Relaxed structures: CoCu3

In CoCu3, every Cu atom was replaced by Ag or Ir. Each began in the structure of CoCu3, and the atoms and the lattice relaxed within its symmetry.

CoIr3 (Pmmm), held on the lattice of CoCu3, relaxed in PBEsol (VASP):
{"group": "Pmmm", "cell": {"a": 2.454, "b": 3.599, "c": 5.032}, "sites": [["Co", "1c", 0, 0, 0.5], ["Ir", "1a", 0, 0, 0], ["Ir", "2t", 0.5, 0.5, 0.2596]]}
